Relaxed structures from a DFT study of C on O's site in PbTiO3 (P4mm)

They can include metastable forms and reference structures, such as a clean host or a free molecule. Learned potentials proposed many of the starting structures, and made any amorphous part.

A periodic cell (CO35Pb12Ti12, charge -1, net moment 1 μB), relaxed in DD-RSH-CAM:
60
Lattice="7.6846 -3.8423 4.4826 3.8423 7.6846 -4.4826 -3.8423 7.6846 4.4826" pbc="T T T"
Pb 3.972 7.676 -4.296
O 3.853 5.696 -2.762
Ti 5.761 5.672 -2.219
O 1.93 1.95 -0.699
O 1.926 5.756 -0.659
O 1.926 9.607 -0.672
O 5.765 5.62 -0.477
Pb 0.02 3.845 0.131
Pb 7.698 3.822 0.145
Pb 0.004 7.694 0.116
Pb 3.881 7.694 0.095
Pb 7.652 7.681 0.105
Pb 0.014 11.525 0.116
Pb 3.83 3.834 0.159
Pb 3.827 11.538 0.155
O 1.909 3.915 1.634
O -0.003 5.784 1.636
O 1.918 7.69 1.646
O 5.771 7.682 1.623
O -0.004 9.595 1.637
O 1.914 11.458 1.632
O 5.73 0.004 1.705
O 7.684 1.906 1.673
O 0.013 1.974 1.714
O 5.778 3.826 1.698
O 9.642 3.831 1.677
O 7.699 5.749 1.656
O 3.843 5.766 1.673
O 3.844 9.598 1.673
O 3.832 1.976 1.759
C 1.914 -0.003 1.851
Ti 9.619 1.916 2.121
Ti 1.918 5.791 2.126
Ti 5.765 5.754 2.094
Ti 9.615 5.768 2.104
Ti 1.923 9.587 2.129
Ti 5.768 9.617 2.101
Ti 5.754 1.916 2.157
Ti 1.914 2.008 2.256
O -1.916 5.745 3.773
O 1.921 5.751 3.833
O 5.773 5.79 3.804
O 1.932 9.624 3.837
O 5.774 9.573 3.808
O 5.791 -1.905 3.869
O 5.783 1.913 3.864
O 1.91 2.063 3.996
Pb 3.814 3.865 4.614
Pb 3.811 7.694 4.616
Pb -0.157 7.681 4.683
O 5.762 0.003 6.123
O 3.843 1.924 6.124
O 5.756 3.857 6.12
O 3.829 5.783 6.138
O 5.756 7.685 6.109
O 1.93 3.861 6.179
O -0.01 5.709 6.244
Ti 5.76 1.916 6.552
Ti 1.918 5.77 6.646
Ti 5.764 5.774 6.567

A periodic cell (CO35Pb12Ti12, charge -2), relaxed in DD-RSH-CAM:
60
Lattice="7.6846 -3.8423 4.4826 3.8423 7.6846 -4.4826 -3.8423 7.6846 4.4826" pbc="T T T"
Pb 4.016 7.672 -4.228
O 3.817 5.628 -2.762
Ti 5.769 5.746 -2.245
O 1.923 1.97 -0.684
O 1.915 5.755 -0.655
O 1.919 9.616 -0.664
O 5.788 5.682 -0.495
Pb 0.013 3.843 0.145
Pb 3.836 3.846 0.15
Pb 7.702 3.842 0.139
Pb 0.002 7.693 0.139
Pb 3.891 7.697 0.074
Pb 7.629 7.689 0.068
Pb 0.013 11.528 0.135
Pb 3.836 11.529 0.151
O 1.913 3.912 1.607
O -0.007 5.781 1.646
O 1.919 7.689 1.649
O 5.77 7.682 1.616
O 1.92 11.459 1.615
O 5.724 0.007 1.731
O 7.681 1.91 1.659
O -0.02 2.04 1.71
O 3.873 2.052 1.73
O 5.813 3.849 1.682
O 9.639 3.832 1.714
O 3.85 5.768 1.658
O 7.703 5.768 1.654
O -0.013 9.603 1.652
O 3.845 9.593 1.659
C 1.925 -0.004 1.816
Ti 5.758 1.936 2.149
Ti 9.612 1.912 2.122
Ti 1.924 5.772 2.115
Ti 5.772 5.76 2.083
Ti 9.612 5.78 2.11
Ti 1.929 9.603 2.125
Ti 5.766 9.606 2.11
Ti 1.92 1.932 2.226
O -1.917 5.718 3.794
O 1.957 5.709 3.82
O 5.762 5.781 3.794
O 5.725 9.532 3.813
O 1.971 9.661 3.83
O 5.75 -1.898 3.873
O 5.775 1.953 3.858
O 1.932 2.003 3.975
Pb 3.801 3.846 4.619
Pb 3.804 7.691 4.621
Pb -0.159 7.681 4.743
O 5.745 0.02 6.127
O 3.841 1.918 6.143
O 5.754 3.853 6.134
O 3.82 5.768 6.141
O 5.716 7.667 6.116
O 1.945 3.835 6.182
O 0.029 5.638 6.215
Ti 5.752 1.909 6.572
Ti 5.751 5.77 6.579
Ti 1.911 5.758 6.653
